Relaxed structures: Sr2Pt5Ag5

In Sr2Pt5Ag5, one Ag atom in 10 (12-fold site) was replaced by Li or Cu. All runs used one cell of 24 atoms, in which the atoms and the lattice relaxed.

Sr2Pt5Ag5 (Pmmm), relaxed in HSE06:
{"group": "Pmmm", "cell": {"a": 4.534, "b": 5.527, "c": 9.576}, "sites": [["Ag", "1f", 0.5, 0.5, 0], ["Ag", "2q", 0, 0, 0.3328], ["Ag", "2r", 0, 0.5, 0.1729], ["Pt", "1d", 0.5, 0, 0.5], ["Pt", "4v", 0.5, 0.252, 0.256], ["Sr", "1a", 0, 0, 0], ["Sr", "1g", 0, 0.5, 0.5]]}

Li substituting for Ag (12-fold site) in Sr2Pt5Ag5 (Pmmm), 1 in 10, relaxed in r2SCAN:
{"group": "Fmm2", "cell": {"a": 8.968, "b": 11.024, "c": 19.065}, "sites": [["Ag", "4a", 0, 0, 0.1648], ["Ag", "4a", 0, 0, 0.335], ["Ag", "4a", 0, 0, 0.8363], ["Ag", "8c", 0, 0.2496, 0.5843], ["Ag", "8c", 0, 0.25, 0.9168], ["Ag", "8d", 0.245, 0, 0.7493], ["Li", "4a", 0, 0, 0.6584], ["Pt", "8b", 0.25, 0.25, 0.0008], ["Pt", "16e", 0.2463, 0.1225, 0.6232], ["Pt", "16e", 0.2499, 0.1241, 0.3774], ["Sr", "4a", 0, 0, 0.0003], ["Sr", "4a", 0, 0, 0.4998], ["Sr", "8c", 0, 0.2493, 0.7501]]}

Li substituting for Ag (12-fold site) in Sr2Pt5Ag5 (Pmmm), 1 in 10, relaxed in PBEsol:
{"group": "Fmm2", "cell": {"a": 8.92, "b": 10.915, "c": 18.892}, "sites": [["Ag", "4a", 0, 0, 0.1649], ["Ag", "4a", 0, 0, 0.3351], ["Ag", "4a", 0, 0, 0.8366], ["Ag", "8c", 0, 0.2494, 0.5842], ["Ag", "8c", 0, 0.25, 0.9167], ["Ag", "8d", 0.2451, 0, 0.7493], ["Li", "4a", 0, 0, 0.6592], ["Pt", "8b", 0.25, 0.25, 0.0007], ["Pt", "16e", 0.2471, 0.1227, 0.6231], ["Pt", "16e", 0.2499, 0.1241, 0.3773], ["Sr", "4a", 0, 0, 0.0005], ["Sr", "4a", 0, 0, 0.4999], ["Sr", "8c", 0, 0.2496, 0.7501]]}

Li substituting for Ag (12-fold site) in Sr2Pt5Ag5 (Pmmm), 1 in 10, relaxed in HSE06:
{"group": "Fmm2", "cell": {"a": 9.002, "b": 11.05, "c": 19.125}, "sites": [["Ag", "4a", 0, 0, 0.164], ["Ag", "4a", 0, 0, 0.3356], ["Ag", "4a", 0, 0, 0.8371], ["Ag", "8c", 0, 0.2495, 0.0841], ["Ag", "8c", 0, 0.2499, 0.4169], ["Ag", "8d", 0.2447, 0, 0.7493], ["Li", "4a", 0, 0, 0.6577], ["Pt", "8b", 0.25, 0.25, 0.0008], ["Pt", "16e", 0.2458, 0.1227, 0.6231], ["Pt", "16e", 0.25, 0.1242, 0.3777], ["Sr", "4a", 0, 0, 0.0002], ["Sr", "4a", 0, 0, 0.4998], ["Sr", "8c", 0, 0.2495, 0.7502]]}

Cu substituting for Ag (12-fold site) in Sr2Pt5Ag5 (Pmmm), 1 in 10, relaxed in r2SCAN:
{"group": "Fmm2", "cell": {"a": 8.935, "b": 11.015, "c": 19.084}, "sites": [["Ag", "4a", 0, 0, 0.1642], ["Ag", "4a", 0, 0, 0.3329], ["Ag", "4a", 0, 0, 0.8376], ["Ag", "8c", 0, 0.2424, 0.0846], ["Ag", "8c", 0, 0.25, 0.9164], ["Ag", "8d", 0.2422, 0, 0.7492], ["Cu", "4a", 0, 0, 0.6594], ["Pt", "8b", 0.25, 0.25, 0.0008], ["Pt", "16e", 0.24, 0.1227, 0.6236], ["Pt", "16e", 0.2492, 0.1239, 0.3777], ["Sr", "4a", 0, 0, 0.5009], ["Sr", "4a", 0, 0, 0.9996], ["Sr", "8c", 0, 0.2457, 0.749]]}

Cu substituting for Ag (12-fold site) in Sr2Pt5Ag5 (Pmmm), 1 in 10, relaxed in PBEsol:
{"group": "Fmm2", "cell": {"a": 8.886, "b": 10.905, "c": 18.908}, "sites": [["Ag", "4a", 0, 0, 0.1644], ["Ag", "4a", 0, 0, 0.333], ["Ag", "4a", 0, 0, 0.8377], ["Ag", "8c", 0, 0.2432, 0.0846], ["Ag", "8c", 0, 0.2498, 0.9164], ["Ag", "8d", 0.2423, 0, 0.7493], ["Cu", "4a", 0, 0, 0.6596], ["Pt", "8b", 0.25, 0.25, 0.0007], ["Pt", "16e", 0.2408, 0.1227, 0.6234], ["Pt", "16e", 0.2492, 0.1239, 0.3777], ["Sr", "4a", 0, 0, 0.5009], ["Sr", "4a", 0, 0, 0.9999], ["Sr", "8c", 0, 0.2458, 0.749]]}

Cu substituting for Ag (12-fold site) in Sr2Pt5Ag5 (Pmmm), 1 in 10, relaxed in HSE06:
{"group": "Fmm2", "cell": {"a": 8.984, "b": 11.035, "c": 19.136}, "sites": [["Ag", "4a", 0, 0, 0.1637], ["Ag", "4a", 0, 0, 0.3342], ["Ag", "4a", 0, 0, 0.8379], ["Ag", "8c", 0, 0.2439, 0.0844], ["Ag", "8c", 0, 0.2497, 0.4165], ["Ag", "8d", 0.2431, 0, 0.7493], ["Cu", "4a", 0, 0, 0.6593], ["Pt", "8b", 0.25, 0.25, 0.0007], ["Pt", "16e", 0.2414, 0.1228, 0.6232], ["Pt", "16e", 0.2496, 0.1241, 0.3779], ["Sr", "4a", 0, 0, 0.5012], ["Sr", "4a", 0, 0, 0.9996], ["Sr", "8c", 0, 0.2458, 0.749]]}
